Relaxed structures: V6RhCo

In V6RhCo, one Co atom in 4 was replaced by Ni or Ir. All runs used one cell of 32 atoms, in which the atoms and the lattice relaxed.

V6RhCo (Pm-3), relaxed in r2SCAN+rVV10:
{"group": "Pm-3", "cell": {"a": 4.674}, "sites": [["Co", "1a", 0, 0, 0], ["Rh", "1b", 0.5, 0.5, 0.5], ["V", "6g", 0, 0.2458, 0.5]]}

V6RhCo (Pm-3), relaxed in HISS:
{"group": "Pm-3", "cell": {"a": 4.642}, "sites": [["Co", "1a", 0, 0, 0], ["Rh", "1b", 0.5, 0.5, 0.5], ["V", "6g", 0, 0.2424, 0.5]]}

Ni substituting for Co in V6RhCo (Pm-3), 1 in 4, relaxed in r2SCAN:
{"group": "Im-3", "cell": {"a": 9.375}, "sites": [["Co", "6b", 0, 0, 0.5], ["Ni", "2a", 0, 0, 0], ["Rh", "8c", 0.25, 0.25, 0.25], ["V", "24g", 0, 0.123, 0.2516], ["V", "24g", 0, 0.377, 0.2502]]}

Ni substituting for Co in V6RhCo (Pm-3), 1 in 4, relaxed in PBEsol:
{"group": "Im-3", "cell": {"a": 9.321}, "sites": [["Co", "6b", 0, 0, 0.5], ["Ni", "2a", 0, 0, 0], ["Rh", "8c", 0.25, 0.25, 0.25], ["V", "24g", 0, 0.123, 0.2515], ["V", "24g", 0, 0.3771, 0.2502]]}

Ni substituting for Co in V6RhCo (Pm-3), 1 in 4, relaxed in r2SCAN+rVV10:
{"group": "Im-3", "cell": {"a": 9.352}, "sites": [["Co", "6b", 0, 0, 0.5], ["Ni", "2a", 0, 0, 0], ["Rh", "8c", 0.25, 0.25, 0.25], ["V", "24g", 0, 0.123, 0.2516], ["V", "24g", 0, 0.377, 0.2502]]}

Ni substituting for Co in V6RhCo (Pm-3), 1 in 4, relaxed in HISS:
{"group": "Im-3", "cell": {"a": 9.293}, "sites": [["Co", "6b", 0, 0, 0.5], ["Ni", "2a", 0, 0, 0], ["Rh", "8c", 0.25, 0.25, 0.25], ["V", "24g", 0, 0.1206, 0.2525], ["V", "24g", 0, 0.3787, 0.2504]]}

Ni substituting for Co in V6RhCo (Pm-3), 1 in 4, relaxed in HSE06:
{"group": "Im-3", "cell": {"a": 9.325}, "sites": [["Co", "6b", 0, 0, 0.5], ["Ni", "2a", 0, 0, 0], ["Rh", "8c", 0.25, 0.25, 0.25], ["V", "24g", 0, 0.1224, 0.2525], ["V", "24g", 0, 0.377, 0.2503]]}

Ir substituting for Co in V6RhCo (Pm-3), 1 in 4, relaxed in r2SCAN:
{"group": "Im-3", "cell": {"a": 9.405}, "sites": [["Co", "6b", 0, 0, 0.5], ["Ir", "2a", 0, 0, 0], ["Rh", "8c", 0.25, 0.25, 0.25], ["V", "24g", 0, 0.124, 0.2535], ["V", "24g", 0, 0.3771, 0.2501]]}

Ir substituting for Co in V6RhCo (Pm-3), 1 in 4, relaxed in PBEsol:
{"group": "Im-3", "cell": {"a": 9.35}, "sites": [["Co", "6b", 0, 0, 0.5], ["Ir", "2a", 0, 0, 0], ["Rh", "8c", 0.25, 0.25, 0.25], ["V", "24g", 0, 0.1239, 0.2535], ["V", "24g", 0, 0.3773, 0.25]]}

Ir substituting for Co in V6RhCo (Pm-3), 1 in 4, relaxed in r2SCAN+rVV10:
{"group": "Im-3", "cell": {"a": 9.381}, "sites": [["Co", "6b", 0, 0, 0.5], ["Ir", "2a", 0, 0, 0], ["Rh", "8c", 0.25, 0.25, 0.25], ["V", "24g", 0, 0.124, 0.2535], ["V", "24g", 0, 0.3771, 0.25]]}

Ir substituting for Co in V6RhCo (Pm-3), 1 in 4, relaxed in HISS:
{"group": "Im-3", "cell": {"a": 9.318}, "sites": [["Co", "6b", 0, 0, 0.5], ["Ir", "2a", 0, 0, 0], ["Rh", "8c", 0.25, 0.25, 0.25], ["V", "24g", 0, 0.1226, 0.2536], ["V", "24g", 0, 0.3784, 0.2503]]}

Ir substituting for Co in V6RhCo (Pm-3), 1 in 4, relaxed in HSE06:
{"group": "Im-3", "cell": {"a": 9.351}, "sites": [["Co", "6b", 0, 0, 0.5], ["Ir", "2a", 0, 0, 0], ["Rh", "8c", 0.25, 0.25, 0.25], ["V", "24g", 0, 0.1238, 0.2535], ["V", "24g", 0, 0.3772, 0.2502]]}
